Relaxed structures: Li16I15Br

A second Br atom was put on I sites at different distances from the first, in Br-doped LiI. All runs used one cell of 32 atoms, in which the atoms and the lattice relaxed.

Li16I15Br (Im-3m), relaxed in PBEsol (GPAW):
{"group": "Im-3m", "cell": {"a": 11.778}, "sites": [["Br", "2a", 0, 0, 0], ["I", "6b", 0, 0, 0.5], ["I", "24h", 0, 0.2488, 0.2488], ["Li", "8c", 0.25, 0.25, 0.25], ["Li", "12d", 0, 0.25, 0.5], ["Li", "12e", 0, 0, 0.2398]]}

Li8I7Br (Fmmm), close pair, relaxed in PBEsol (GPAW):
{"group": "Fmmm", "cell": {"a": 11.721, "b": 16.579, "c": 16.586}, "sites": [["Br", "8h", 0, 0.1232, 0], ["I", "8h", 0, 0.1262, 0.5], ["I", "16j", 0.25, 0.25, 0.1239], ["I", "16m", 0, 0.125, 0.2486], ["I", "16n", 0.2477, 0, 0.1238], ["Li", "8i", 0, 0, 0.1159], ["Li", "8i", 0, 0, 0.375], ["Li", "16k", 0.25, 0.125, 0.25], ["Li", "16m", 0, 0.2446, 0.1196], ["Li", "16o", 0.2395, 0.125, 0]]}

Li8I7Br (I4/mmm), far pair, relaxed in PBEsol (GPAW):
{"group": "I4/mmm", "cell": {"a": 11.723, "c": 11.734}, "sites": [["Br", "2a", 0, 0, 0], ["Br", "2b", 0, 0, 0.5], ["I", "4c", 0, 0.5, 0], ["I", "8h", 0.25, 0.25, 0.5], ["I", "16n", 0, 0.2477, 0.25], ["Li", "4d", 0, 0.5, 0.25], ["Li", "4e", 0, 0, 0.2491], ["Li", "8f", 0.25, 0.25, 0.25], ["Li", "8i", 0, 0.2395, 0], ["Li", "8j", 0, 0.239, 0.5]]}
